Relaxed structures: InAl5N6

In InAl5N6, one Al atom in 10 (site 4 of 5) was replaced by B, Ga or Pb. All runs used one cell of 24 atoms, in which the atoms and the lattice relaxed.

InAl5N6 (Cm), relaxed in LDA (CP2K):
{"group": "Cm", "cell": {"a": 16.437, "b": 3.139, "c": 5.083, "beta": 90.26}, "sites": [["Al", "2a", 0.052, 0.5, 0.5045], ["Al", "2a", 0.2256, 0, 0.5002], ["Al", "2a", 0.2826, 0.5, 0.9983], ["Al", "2a", 0.3887, 0.5, 0.4984], ["Al", "2a", 0.4396, 0, 0.9984], ["In", "2a", 0.113, 0, 0.0023], ["N", "2a", 0.0424, 0.5, 0.8645], ["N", "2a", 0.1121, 0, 0.4213], ["N", "2a", 0.2345, 0, 0.8702], ["N", "2a", 0.2785, 0.5, 0.3733], ["N", "2a", 0.3886, 0.5, 0.8746], ["N", "2a", 0.4428, 0, 0.3739]]}

B substituting for Al (site 4 of 5) in InAl5N6 (Cm), 1 in 10, relaxed in PBEsol (VASP):
24
Lattice="0.0252 -3.1326 -5.0443 -0.0222 -3.1309 5.0432 -8.2066 -1.5619 0.0012" pbc="T T T"
N -6.367 -4.697 -4.205
B -6.342 -4.7 -2.533
Al -0.79 -4.661 -2.55
Al -3.75 -3.127 -2.53
N -1.868 -3.146 -2.136
N -4.772 -4.697 -1.987
N -7.142 -6.11 -1.925
N -7.147 -3.277 -1.925
Al -4.682 -4.692 -0.053
In -1.861 -6.261 -0.018
Al -7.18 -6.246 0.036
Al -7.181 -3.143 0.031
In -1.854 -3.135 -0.001
Al -4.661 -1.564 0.075
N -3.86 -6.234 0.626
N -3.856 -3.154 0.632
N -6.375 -4.693 0.67
N -0.687 -4.704 0.661
N -0.691 -1.56 0.65
Al -6.363 -4.691 2.538
Al -0.826 -4.736 2.502
Al -3.751 -3.13 2.516
N -1.83 -3.12 2.896
N -4.59 -4.691 3.208

B substituting for Al (site 4 of 5) in InAl5N6 (Cm), 1 in 10, relaxed in LDA (CP2K):
24
Lattice="0.025 -3.1029 -5.0108 -0.0224 -3.1013 5.0098 -8.1334 -1.5476 0.0015" pbc="T T T"
N -6.309 -4.653 -4.181
B -6.287 -4.656 -2.513
Al -0.782 -4.617 -2.537
Al -3.717 -3.098 -2.515
N -1.849 -3.116 -2.129
N -4.724 -4.652 -1.965
N -7.081 -6.057 -1.909
N -7.086 -3.242 -1.908
Al -7.114 -6.187 0.036
In -1.848 -6.203 -0.023
Al -4.642 -4.649 -0.048
Al -7.116 -3.114 0.031
In -1.84 -3.105 -0.009
Al -4.622 -1.549 0.073
N -3.832 -6.176 0.626
N -3.828 -3.123 0.632
N -0.675 -4.659 0.66
N -6.317 -4.649 0.667
N -0.678 -1.545 0.651
Al -0.818 -4.691 2.48
Al -6.305 -4.647 2.521
Al -3.719 -3.101 2.497
N -1.813 -3.091 2.872
N -4.55 -4.647 3.189

Ga substituting for Al (site 4 of 5) in InAl5N6 (Cm), 1 in 10, relaxed in PBEsol (VASP):
24
Lattice="0.0227 -3.1741 -5.1381 -0.0227 -3.1741 5.1381 -8.3052 -1.5871 -0.0008" pbc="T T T"
N -6.435 -4.761 -4.545
Ga -6.444 -4.761 -2.573
Al -0.864 -4.764 -2.589
Al -3.725 -3.173 -2.57
N -1.848 -3.172 -2.154
N -7.37 -6.378 -1.913
N -4.573 -4.761 -1.901
N -7.369 -3.144 -1.913
Al -7.31 -6.345 0.005
In -1.871 -6.348 -0.007
Al -4.687 -4.761 0.018
Al -7.31 -3.178 0.006
In -1.873 -3.174 -0.006
Al -4.682 -1.587 -0.003
N -6.459 -4.761 0.642
N -3.89 -6.352 0.669
N -0.717 -4.761 0.697
N -3.891 -3.171 0.668
N -0.717 -1.587 0.699
Al -0.884 -4.759 2.548
Al -6.468 -4.761 2.576
Al -3.75 -3.176 2.568
N -1.877 -3.176 2.984
N -4.637 -4.762 3.209

Ga substituting for Al (site 4 of 5) in InAl5N6 (Cm), 1 in 10, relaxed in LDA (CP2K):
24
Lattice="0.0226 -3.1449 -5.1048 -0.0225 -3.1449 5.1048 -8.231 -1.5724 -0.0007" pbc="T T T"
N -6.376 -4.717 -4.519
Ga -6.385 -4.717 -2.557
Al -0.855 -4.721 -2.576
Al -3.692 -3.143 -2.555
N -1.83 -3.143 -2.145
N -7.307 -6.323 -1.896
N -4.527 -4.717 -1.882
N -7.306 -3.112 -1.896
Al -7.244 -6.286 0.004
In -1.857 -6.29 -0.013
Al -4.646 -4.717 0.02
Al -7.244 -3.148 0.005
In -1.858 -3.145 -0.012
Al -4.642 -1.572 -0.004
N -6.401 -4.717 0.639
N -3.86 -6.294 0.669
N -0.704 -4.718 0.698
N -3.862 -3.141 0.668
N -0.704 -1.572 0.699
Al -0.875 -4.714 2.528
Al -6.411 -4.718 2.559
Al -3.718 -3.146 2.55
N -1.86 -3.147 2.959
N -4.595 -4.718 3.191

Pb substituting for Al (site 4 of 5) in InAl5N6 (Cm), 1 in 10, relaxed in PBEsol (VASP):
24
Lattice="0.0057 -3.2112 -5.2378 -0.0063 -3.2136 5.2393 -8.4247 -1.6069 -0.0279" pbc="T T T"
Pb -6.471 -4.825 -2.665
Al -0.951 -4.849 -2.655
Al -3.711 -3.205 -2.611
N -1.841 -3.191 -2.189
N -7.63 -6.6 -1.941
N -7.609 -3.049 -1.941
N -4.335 -4.808 -1.772
Al -7.47 -6.424 -0.053
Al -4.726 -1.602 -0.073
In -1.9 -6.426 -0.028
Al -7.47 -3.215 -0.047
In -1.916 -3.215 -0.022
Al -4.707 -4.817 0.1
N -6.554 -1.604 0.313
N -6.562 -4.821 0.609
N -3.94 -6.462 0.723
N -0.754 -4.817 0.713
N -3.952 -3.168 0.719
N -0.755 -1.61 0.723
Al -6.582 -4.821 2.618
Al -0.927 -4.794 2.575
Al -3.749 -3.212 2.626
N -1.91 -3.241 3.046
N -4.683 -4.819 3.22

Pb substituting for Al (site 4 of 5) in InAl5N6 (Cm), 1 in 10, relaxed in LDA (CP2K):
24
Lattice="0.0031 -3.1787 -5.198 -0.0047 -3.1823 5.2002 -8.3461 -1.5923 -0.0309" pbc="T T T"
Pb -6.406 -4.782 -2.657
Al -0.938 -4.8 -2.64
Al -3.679 -3.174 -2.589
N -1.824 -3.159 -2.18
N -7.55 -6.519 -1.934
N -7.525 -3.041 -1.938
N -4.3 -4.76 -1.753
Al -7.402 -6.36 -0.058
Al -7.401 -3.185 -0.055
Al -4.69 -1.586 -0.069
In -1.892 -6.36 -0.029
In -1.906 -3.183 -0.028
Al -4.666 -4.769 0.101
N -6.503 -1.589 0.316
N -6.502 -4.773 0.603
N -3.913 -6.399 0.725
N -0.744 -4.768 0.71
N -3.923 -3.136 0.722
N -0.745 -1.594 0.717
Al -6.521 -4.775 2.597
Al -0.912 -4.749 2.552
Al -3.711 -3.179 2.61
N -1.884 -3.209 3.018
N -4.638 -4.771 3.203
